Relaxed structures: Mg2CdPAs

Biaxial strain was applied to Mg2CdPAs in the (0001) plane. Positive strain is tensile. Indices refer to the conventional cell of the ordered crystal (P3m1). The atoms and the rest of the lattice relaxed, so that the only stress is the imposed one.

Mg2CdPAs (P3m1), -1.2% biaxial strain in the (0001) plane, relaxed in PBE (VASP):
{"group": "P3m1", "cell": {"a": 4.195, "c": 6.853}, "sites": [["As", "1c", "2/3", "1/3", 0.2133], ["Cd", "1b", "1/3", "2/3", 0.3762], ["Mg", "1a", 0, 0, 0.9928], ["Mg", "1c", "2/3", "1/3", 0.6462], ["P", "1b", "1/3", "2/3", 0.7715]]}

Mg2CdPAs (P3m1), +1.2% biaxial strain in the (0001) plane, relaxed in PBE (VASP):
{"group": "P3m1", "cell": {"a": 4.296, "c": 6.747}, "sites": [["As", "1c", "2/3", "1/3", 0.2148], ["Cd", "1b", "1/3", "2/3", 0.3725], ["Mg", "1a", 0, 0, 0.9939], ["Mg", "1c", "2/3", "1/3", 0.6483], ["P", "1b", "1/3", "2/3", 0.7705]]}

Mg2CdPAs (P3m1), +2.4% biaxial strain in the (0001) plane, relaxed in PBE (VASP):
{"group": "P3m1", "cell": {"a": 4.347, "c": 6.693}, "sites": [["As", "1c", "2/3", "1/3", 0.2152], ["Cd", "1b", "1/3", "2/3", 0.3706], ["Mg", "1a", 0, 0, 0.9945], ["Mg", "1c", "2/3", "1/3", 0.6496], ["P", "1b", "1/3", "2/3", 0.7702]]}

Mg2CdPAs (P3m1), +2.4% biaxial strain in the (0001) plane, other dimensions held, relaxed in PBE (VASP):
{"group": "P3m1", "cell": {"a": 4.347, "c": 6.8}, "sites": [["As", "1c", "2/3", "1/3", 0.2164], ["Cd", "1b", "1/3", "2/3", 0.3716], ["Mg", "1a", 0, 0, 0.9949], ["Mg", "1c", "2/3", "1/3", 0.649], ["P", "1b", "1/3", "2/3", 0.7682]]}
